AgCu2Pb (F-43m)

This crystal was derived from AgCu2Sn (F-43m; itself made from Cu3Sn by substitution) by replacing Sn by Pb.

How was it computed?
We optimised the atoms and lattice with plane-wave PBE in Quantum ESPRESSO, keeping the symmetry. We then ran r2SCAN (VASP) on the result. For comparison we relaxed it with the machine-learned potential PET-MAD-S 1.6 and LDA (GPAW).

Computing times, on virtual CPUs of a shared server
Method | k-points | One run
PBE (Quantum ESPRESSO) | 9×9×9 | 2 min on 2 CPUs
LDA (GPAW) | 9×9×9 | not given
r2SCAN (VASP) | 9×9×9 | not given
PET-MAD-S 1.6 | n/a | under 1 s on 1 CPU
One run is the wall time to compute the 4-atom cell from scratch, at fixed geometry with those k-points, plus any analysis of its bands, orbitals and charges, which differs between methods.

A machine-learned potential finds that this structure, once disturbed, distorts and gains at least 115 meV per atom. The density of states is a broadened average over interpolated bands, and can be 20% or more from the value at the Fermi level itself. The Fermi velocity is from interpolated bands, which at times puts it 10 to 20% too low.

What does the calculation predict?
Formation energy (eV/atom): PBE gives 0.278, PET-MAD-S 1.6 gives 0.308, LDA gives 0.283
Volume per atom (Å³): PBE gives 17.69, PET-MAD-S 1.6 gives 16.93, LDA gives 15.98
Density of states at E_F (states/eV per atom): PBE gives 0.25, r2SCAN gives 0.23, LDA gives 0.21
Mean Fermi velocity (10⁵ m/s): PBE gives 10.1, r2SCAN gives 11.1, LDA gives 11.6

It has no band gap in PBE.

What is known of its stability?
At 0 K, PET-MAD-S 1.6 finds almost no stiffness against one strain. In PBE it is unstable against its elements.

Where are the atoms?
data_AgCu2Pb
_symmetry_space_group_name_H-M 'F-43m'
_symmetry_Int_Tables_number 216
_cell_length_a 6.566
_cell_length_b 6.566
_cell_length_c 6.566
_cell_angle_alpha 90
_cell_angle_beta 90
_cell_angle_gamma 90
loop_
_atom_site_label
_atom_site_fract_x
_atom_site_fract_y
_atom_site_fract_z
Cu1 0 0 0.5
Cu2 0.25 0.25 0.25
Ag1 0.25 0.25 0.75
Pb1 0 0 0